Zn2PI (R-3m)

Zn2PI was built from Mn2PBr (R-3m; itself made from MnS by substitution) by replacing Br by I, then replacing Mn by Fe, then replacing Fe by Zn.

VASP relaxed the cell in PBEsol, with PBE PAW potentials (P, Zn, I), a 450 eV cutoff, Gaussian smearing of 0.1 eV. That geometry also served for r2SCAN (VASP). A copy was also relaxed with the machine-learned potential MACE-MPA-0.

Computing times, on virtual CPUs of a shared server
Method | k-points | One run
PBEsol (VASP) | 12×12×12 | 2.5 min on 2 CPUs
r2SCAN (VASP) | 12×12×12 | 22 min on 2 CPUs
MACE-MPA-0 | n/a | under 1 s on 1 CPU
One run is the wall time to compute the 4-atom cell from scratch, at fixed geometry with those k-points, plus any analysis of its bands, orbitals and charges, which differs between methods.

A machine-learned potential finds that this structure, once disturbed, distorts and gains at least 155 meV per atom. The density of states is a broadened average over interpolated bands, and can be 20% or more from the value at the Fermi level itself. The formation energy's elemental references include the I2 molecule and orthorhombic P. The Fermi velocity is from interpolated bands, which at times puts it 10 to 20% too low.

data_Zn2PI
_symmetry_space_group_name_H-M 'R-3m'
_symmetry_Int_Tables_number 166
_cell_length_a 3.8
_cell_length_b 3.8
_cell_length_c 19.474
_cell_angle_alpha 90
_cell_angle_beta 90
_cell_angle_gamma 120
loop_
_atom_site_label
_atom_site_fract_x
_atom_site_fract_y
_atom_site_fract_z
P1 0 0 0.5
Zn1 0 0 0.2253
I1 0 0 0

Method | Formation energy (eV/atom) | Volume per atom (Å³) | Density of states at E_F (states/eV per atom) | Mean Fermi velocity (10⁵ m/s)
PBEsol | −0.181 | 20.30 | 0.25 | 5.7
MACE-MPA-0 | −0.174 | 21.88 | n/a | n/a
r2SCAN | n/a | n/a | 0.18 | 5.6

It has no band gap in PBEsol.

At 0 K, MACE-MPA-0 finds it unstable, with imaginary vibration at the zone centre (down to 53i cm⁻¹).